Relaxed structures: CoRuP2

Films of CoRuP2 with (001) faces were cut to different thicknesses. Each has the bulk's composition, and bare surfaces. Indices refer to the conventional cell of the ordered crystal (P21/m). The in-plane lattice was held at the bulk's, and all atoms relaxed.

CoRuP2 (P21/m), relaxed in r2SCAN+rVV10:
{"group": "P2_1/m", "cell": {"a": 5.183, "b": 3.318, "c": 5.786, "beta": 90.01}, "sites": [["Co", "2e", 0.0039, 0.25, 0.7955], ["P", "2e", 0.1813, 0.75, 0.5834], ["P", "2e", 0.2979, 0.25, 0.0747], ["Ru", "2e", 0.4932, 0.75, 0.2954]]}

The (001) surface of CoRuP2 (P21/m), 5.8 Å film, relaxed in r2SCAN:
8
Lattice="5.192 0 0 0 3.3299 0 0 0 17.902" pbc="T T F"
P 3.857 0.832 6.567
Co 5.181 2.497 7.52
Ru 2.659 2.497 7.73
P 1.038 0.832 8.422
P 4.138 2.497 9.48
Ru 2.516 0.832 10.172
Co 5.187 0.832 10.382
P 1.319 2.497 11.335

The (001) surface of CoRuP2 (P21/m), 5.8 Å film, relaxed in PBEsol:
8
Lattice="5.1634 0 0 0 3.3029 0 0 0 17.902" pbc="T T F"
P 3.823 0.826 6.581
Co 5.15 2.477 7.494
Ru 2.623 2.477 7.74
P 1.013 0.826 8.437
P 4.134 2.477 9.465
Ru 2.524 0.826 10.162
Co 5.16 0.826 10.408
P 1.324 2.477 11.321

The (001) surface of CoRuP2 (P21/m), 5.8 Å film, relaxed in r2SCAN+rVV10:
8
Lattice="5.184 0 0 0 3.3185 0 0 0 17.902" pbc="T T F"
P 3.847 0.83 6.561
Co 5.174 2.489 7.511
Ru 2.65 2.489 7.73
P 1.029 0.83 8.431
P 4.138 2.489 9.471
Ru 2.518 0.83 10.172
Co 5.178 0.83 10.391
P 1.321 2.489 11.341

The (001) surface of CoRuP2 (P21/m), 11.5 Å film, relaxed in r2SCAN:
16
Lattice="5.192 0 0 0 3.3299 0 0 0 23.6708" pbc="T T F"
P 3.886 0.832 6.519
Co 0.05 2.497 7.483
Ru 2.712 2.497 7.692
P 1.05 0.832 8.378
P 4.246 2.497 9.418
Ru 2.561 0.832 10.104
Co 5.151 0.832 10.677
P 1.513 2.497 11.383
P 3.646 0.832 12.287
Co 0.008 2.497 12.993
Ru 2.598 2.497 13.567
P 0.913 0.832 14.253
P 4.109 2.497 15.293
Ru 2.447 0.832 15.979
Co 5.109 0.832 16.188
P 1.273 2.497 17.152

The (001) surface of CoRuP2 (P21/m), 11.5 Å film, relaxed in PBEsol:
16
Lattice="5.1634 0 0 0 3.3029 0 0 0 23.6708" pbc="T T F"
P 3.86 0.826 6.552
Co 0.04 2.477 7.483
Ru 2.677 2.477 7.726
P 1.035 0.826 8.403
P 4.237 2.477 9.432
Ru 2.578 0.826 10.106
Co 5.155 0.826 10.69
P 1.508 2.477 11.389
P 3.623 0.826 12.282
Co 5.139 2.477 12.981
Ru 2.553 2.477 13.565
P 0.894 0.826 14.239
P 4.096 2.477 15.268
Ru 2.454 0.826 15.945
Co 5.091 0.826 16.188
P 1.271 2.477 17.119

The (001) surface of CoRuP2 (P21/m), 11.5 Å film, relaxed in r2SCAN+rVV10:
16
Lattice="5.184 0 0 0 3.3185 0 0 0 23.6708" pbc="T T F"
P 3.877 0.83 6.519
Co 0.049 2.489 7.484
Ru 2.704 2.489 7.7
P 1.045 0.83 8.389
P 4.243 2.489 9.42
Ru 2.563 0.83 10.106
Co 5.15 0.83 10.681
P 1.511 2.489 11.386
P 3.64 0.83 12.284
Co 0.001 2.489 12.99
Ru 2.588 2.489 13.564
P 0.908 0.83 14.251
P 4.106 2.489 15.282
Ru 2.447 0.83 15.971
Co 5.102 0.83 16.187
P 1.274 2.489 17.151

The (001) surface of CoRuP2 (P21/m), 17.3 Å film, relaxed in r2SCAN:
24
Lattice="5.192 0 0 0 3.3299 0 0 0 29.4396" pbc="T T F"
P 3.888 0.832 6.488
Co 0.059 2.497 7.467
Ru 2.734 2.497 7.669
P 1.081 0.832 8.319
P 4.255 2.497 9.406
Ru 2.553 0.832 10.078
Co 5.144 0.832 10.696
P 1.507 2.497 11.369
P 3.617 0.832 12.258
Co 0.006 2.497 13.035
Ru 2.61 2.497 13.523
P 0.915 0.832 14.249
P 4.228 2.497 15.191
Ru 2.532 0.832 15.917
Co 5.137 0.832 16.405
P 1.525 2.497 17.182
P 3.635 0.832 18.071
Co 5.191 2.497 18.743
Ru 2.589 2.497 19.362
P 0.888 0.832 20.034
P 4.062 2.497 21.121
Ru 2.408 0.832 21.771
Co 5.083 0.832 21.973
P 1.254 2.497 22.952

The (001) surface of CoRuP2 (P21/m), 17.3 Å film, relaxed in PBEsol:
24
Lattice="5.1634 0 0 0 3.3029 0 0 0 29.4396" pbc="T T F"
P 3.869 0.826 6.536
Co 0.056 2.477 7.482
Ru 2.704 2.477 7.718
P 1.068 0.826 8.365
P 4.254 2.477 9.433
Ru 2.579 0.826 10.098
Co 5.157 0.826 10.718
P 1.513 2.477 11.387
P 3.612 0.826 12.269
Co 5.15 2.477 13.023
Ru 2.576 2.477 13.541
P 0.908 0.826 14.245
P 4.206 2.477 15.195
Ru 2.538 0.826 15.898
Co 5.128 0.826 16.417
P 1.503 2.477 17.171
P 3.602 0.826 18.053
Co 5.121 2.477 18.722
Ru 2.535 2.477 19.342
P 0.86 0.826 20.007
P 4.046 2.477 21.075
Ru 2.41 0.826 21.721
Co 5.058 0.826 21.958
P 1.246 2.477 22.904

The (001) surface of CoRuP2 (P21/m), 17.3 Å film, relaxed in r2SCAN+rVV10:
24
Lattice="5.184 0 0 0 3.3185 0 0 0 29.4396" pbc="T T F"
P 3.879 0.83 6.497
Co 0.056 2.489 7.474
Ru 2.724 2.489 7.684
P 1.072 0.83 8.34
P 4.252 2.489 9.415
Ru 2.556 0.83 10.087
Co 5.143 0.83 10.703
P 1.507 2.489 11.377
P 3.615 0.83 12.262
Co 0.001 2.489 13.033
Ru 2.602 2.489 13.528
P 0.911 0.83 14.249
P 4.224 2.489 15.19
Ru 2.533 0.83 15.912
Co 5.134 0.83 16.406
P 1.52 2.489 17.178
P 3.628 0.83 18.062
Co 5.175 2.489 18.736
Ru 2.579 2.489 19.352
P 0.883 0.83 20.025
P 4.062 2.489 21.1
Ru 2.411 0.83 21.756
Co 5.078 0.83 21.965
P 1.256 2.489 22.943
